Relaxed structures: Sc2SbTe

Films of Sc2SbTe with (11-20) faces were cut to different thicknesses. Each has the bulk's composition, and bare surfaces. Indices refer to the conventional cell of the ordered crystal (R-3m). On the cubic axes of the simpler crystal in which Sb and Te aren't told apart, (11-20) is of the type {110}. The in-plane lattice was held at the bulk's, and all atoms relaxed.

The (11-20) surface of Sc2SbTe (R-3m), 4.1 Å film, relaxed in r2SCAN:
8
Lattice="7.2288 0.0038 0 -2.398 6.7953 0 0 0 15.0524" pbc="T T F"
Te 3.614 0.002 6.238
Sb -1.199 3.398 6.157
Sc 1.123 1.695 6.979
Sc 3.708 5.104 6.979
Sc 4.907 1.706 8.073
Sc -0.076 5.093 8.073
Te 2.415 3.4 8.815
Sb 0 0 8.895

The (11-20) surface of Sc2SbTe (R-3m), 4.1 Å film, relaxed in PBEsol:
8
Lattice="7.1222 0.0002 0 -2.366 6.7047 0 0 0 15.0524" pbc="T T F"
Te 3.561 0 6.246
Sb -1.183 3.352 6.152
Sc 1.112 1.658 6.969
Sc 3.644 5.047 6.969
Sc 4.827 1.694 8.083
Sc -0.071 5.011 8.083
Te 2.378 3.352 8.807
Sb 0 0 8.9

The (11-20) surface of Sc2SbTe (R-3m), 6.2 Å film, relaxed in r2SCAN:
12
Lattice="7.2288 0.0038 0 -2.398 6.7953 0 0 0 17.1049" pbc="T T F"
Sb -1.199 3.398 6.307
Te 3.614 0.002 6.433
Sc 1.14 1.736 6.708
Sc 3.691 5.064 6.708
Sb 0 0 8.552
Sc 4.9 1.756 8.552
Te 2.415 3.4 8.552
Sc -0.069 5.043 8.552
Sc 1.14 1.736 10.397
Sc 3.691 5.064 10.397
Te 3.614 0.002 10.672
Sb -1.199 3.398 10.798

The (11-20) surface of Sc2SbTe (R-3m), 6.2 Å film, relaxed in PBEsol:
12
Lattice="7.1222 0.0002 0 -2.366 6.7047 0 0 0 17.1049" pbc="T T F"
Sb -1.183 3.352 6.309
Te 3.561 0 6.449
Sc 1.135 1.705 6.711
Sc 3.621 5 6.711
Sb 0 0 8.552
Sc 4.82 1.736 8.552
Te 2.378 3.352 8.552
Sc -0.064 4.969 8.552
Sc 1.135 1.705 10.394
Sc 3.621 5 10.394
Te 3.561 0 10.656
Sb -1.183 3.352 10.796

The (11-20) surface of Sc2SbTe (R-3m), 8.2 Å film, relaxed in r2SCAN:
16
Lattice="7.2288 0.0038 0 -2.398 6.7953 0 0 0 19.1573" pbc="T T F"
Sb -1.199 3.398 6.202
Te 3.614 0.002 6.313
Sc 1.117 1.718 6.808
Sc 3.713 5.081 6.808
Sc 4.903 1.739 8.336
Sc -0.072 5.06 8.336
Sb 0 0 8.682
Te 2.415 3.4 8.671
Te 3.614 0.002 10.486
Sb -1.199 3.398 10.475
Sc 1.127 1.662 10.821
Sc 3.704 5.137 10.821
Sc 4.912 1.683 12.349
Sc -0.082 5.116 12.349
Te 2.415 3.4 12.844
Sb 0 0 12.955

The (11-20) surface of Sc2SbTe (R-3m), 8.2 Å film, relaxed in PBEsol:
16
Lattice="7.1222 0.0002 0 -2.366 6.7047 0 0 0 19.1573" pbc="T T F"
Sb -1.183 3.352 6.233
Te 3.561 0 6.329
Sc 1.128 1.707 6.84
Sc 3.628 4.998 6.84
Sc 4.814 1.712 8.355
Sc -0.058 4.993 8.355
Sb 0 0 8.692
Te 2.378 3.352 8.725
Te 3.561 0 10.432
Sb -1.183 3.352 10.465
Sc 1.125 1.64 10.802
Sc 3.631 5.065 10.802
Sc 4.811 1.646 12.317
Sc -0.055 5.059 12.317
Te 2.378 3.352 12.828
Sb 0 0 12.925
